Relaxed structures: HfTi4N5

Hydrostatic pressure was applied to HfTi4N5. The atoms and the lattice relaxed at each pressure.

HfTi4N5 (Immm), at 4 GPa, relaxed in PBE (VASP):
{"group": "Immm", "cell": {"a": 3.038, "b": 4.301, "c": 15.197}, "sites": [["Hf", "2c", 0, 0, 0.5], ["N", "2b", 0, 0.5, 0.5], ["N", "4j", 0, 0.5, 0.1041], ["N", "4j", 0, 0.5, 0.2995], ["Ti", "4i", 0, 0, 0.1044], ["Ti", "4i", 0, 0, 0.2976]]}

HfTi4N5 (Immm), at 8 GPa, relaxed in PBE (VASP):
{"group": "Immm", "cell": {"a": 3.024, "b": 4.282, "c": 15.128}, "sites": [["Hf", "2c", 0, 0, 0.5], ["N", "2b", 0, 0.5, 0.5], ["N", "4j", 0, 0.5, 0.1043], ["N", "4j", 0, 0.5, 0.2996], ["Ti", "4i", 0, 0, 0.1042], ["Ti", "4i", 0, 0, 0.2976]]}

HfTi4N5 (Immm), at 12 GPa, relaxed in PBE (VASP):
{"group": "Immm", "cell": {"a": 3.011, "b": 4.264, "c": 15.063}, "sites": [["Hf", "2c", 0, 0, 0.5], ["N", "2b", 0, 0.5, 0.5], ["N", "4j", 0, 0.5, 0.1044], ["N", "4j", 0, 0.5, 0.2996], ["Ti", "4i", 0, 0, 0.1041], ["Ti", "4i", 0, 0, 0.2976]]}

HfTi4N5 (Immm), at 16 GPa, relaxed in PBE (VASP) (doubtful):
{"group": "Immm", "cell": {"a": 2.998, "b": 4.247, "c": 15.002}, "sites": [["Hf", "2c", 0, 0, 0.5], ["N", "2b", 0, 0.5, 0.5], ["N", "4j", 0, 0.5, 0.1046], ["N", "4j", 0, 0.5, 0.2996], ["Ti", "4i", 0, 0, 0.1039], ["Ti", "4i", 0, 0, 0.2976]]}
